Relaxed structures: HfNbN2

Films of HfNbN2 with (010) faces were cut to different thicknesses. Each has the bulk's composition, and bare surfaces. Indices refer to the conventional cell of the ordered crystal (C2/m). On the hexagonal axes of the simpler crystal in which Nb and Hf aren't told apart, (010) is of the type {11-20}. The in-plane lattice was held at the bulk's, and all atoms relaxed.

HfNbN2 (C2/m), relaxed in PBE:
{"group": "C2/m", "cell": {"a": 12.241, "b": 3.066, "c": 5.321, "beta": 115.71}, "sites": [["Hf", "4i", 0.125, 0.5, 0.2905], ["N", "2a", 0, 0, 0], ["N", "2d", 0, 0.5, 0.5], ["N", "4i", 0.2491, 0.5, 0.7561], ["Nb", "4i", 0.1253, 0, 0.7906]]}

The (010) surface of HfNbN2 (C2/m), 4.6 Å film, relaxed in PBE:
24
Lattice="11.0287 -0.0002 0 -0.0052 5.3209 0 0 0 16.0653" pbc="T T F"
Hf 9.661 1.12 6.544
N 5.512 2.66 6.523
Hf 1.363 4.201 6.544
N -0.003 2.66 6.625
N 2.739 2.656 6.593
N 8.285 2.665 6.593
Nb 4.128 1.228 6.677
Nb 6.896 4.093 6.677
N 0 0 8.033
N 5.514 0 8.033
N 8.332 0.008 8.033
Hf 6.909 1.626 8.033
Nb 1.371 1.705 8.033
Nb 9.653 3.616 8.033
Hf 4.115 3.694 8.033
N 2.691 5.313 8.033
Nb 4.128 1.228 9.388
N -0.003 2.66 9.44
Nb 6.896 4.093 9.388
Hf 9.661 1.12 9.521
N 2.739 2.656 9.473
N 5.512 2.66 9.542
N 8.285 2.665 9.473
Hf 1.363 4.201 9.521

The (010) surface of HfNbN2 (C2/m), 6.1 Å film, relaxed in PBE:
32
Lattice="11.0287 -0.0002 0 -0.0052 5.3209 0 0 0 17.598" pbc="T T F"
Hf 9.657 1.142 6.493
Hf 1.367 4.179 6.493
N 2.768 2.645 6.588
N -0.003 2.66 6.598
N 5.512 2.66 6.64
N 8.255 2.676 6.588
Nb 4.129 1.174 6.699
Nb 6.895 4.147 6.699
N 0 0 7.877
N 2.758 0.022 7.95
N 5.514 0 8.01
Nb 1.384 1.715 7.983
Nb 9.639 3.606 7.983
N 8.265 5.299 7.95
Hf 6.892 1.701 8.057
Hf 4.132 3.62 8.057
Hf 9.649 0.959 9.541
Hf 1.375 4.361 9.541
Nb 4.128 0.945 9.615
N 2.753 2.638 9.648
N -0.003 2.66 9.588
N 8.27 2.682 9.648
Nb 6.896 4.375 9.615
N 5.512 2.66 9.721
Nb 1.383 1.487 10.899
Nb 9.64 3.834 10.899
N 0 0 10.958
N 2.743 0.016 11.01
N 5.514 0 11
N 8.28 5.305 11.01
Hf 6.884 1.518 11.105
Hf 4.14 3.802 11.105

The (010) surface of HfNbN2 (C2/m), 7.7 Å film, relaxed in PBE:
40
Lattice="11.0287 -0.0002 0 -0.0052 5.3209 0 0 0 19.1307" pbc="T T F"
Hf 9.692 1.113 6.507
Hf 1.332 4.207 6.507
Nb 4.079 1.191 6.647
N 2.752 2.664 6.579
N 5.512 2.66 6.559
N 8.271 2.657 6.579
Nb 6.945 4.13 6.647
N -0.003 2.66 6.66
N 0 0 7.953
N 2.768 0.039 7.973
N 5.514 0 7.957
Hf 6.88 1.702 8.011
Hf 4.144 3.618 8.011
N 8.255 5.281 7.973
Nb 1.389 1.736 8.051
Nb 9.635 3.584 8.051
Nb 4.128 0.929 9.565
Hf 9.642 0.892 9.565
N -0.003 2.66 9.565
N 2.752 2.654 9.565
N 5.512 2.66 9.565
N 8.271 2.667 9.565
Hf 1.382 4.429 9.565
Nb 6.895 4.391 9.565
Nb 1.389 1.736 11.08
Hf 6.88 1.702 11.12
Hf 4.144 3.618 11.12
Nb 9.635 3.584 11.08
N 0 0 11.178
N 2.768 0.039 11.157
N 5.514 0 11.174
N 8.255 5.281 11.157
Nb 4.079 1.191 12.483
N -0.003 2.66 12.471
Nb 6.945 4.13 12.483
Hf 9.692 1.113 12.623
N 2.752 2.664 12.551
N 5.512 2.66 12.572
N 8.271 2.657 12.551
Hf 1.332 4.207 12.623
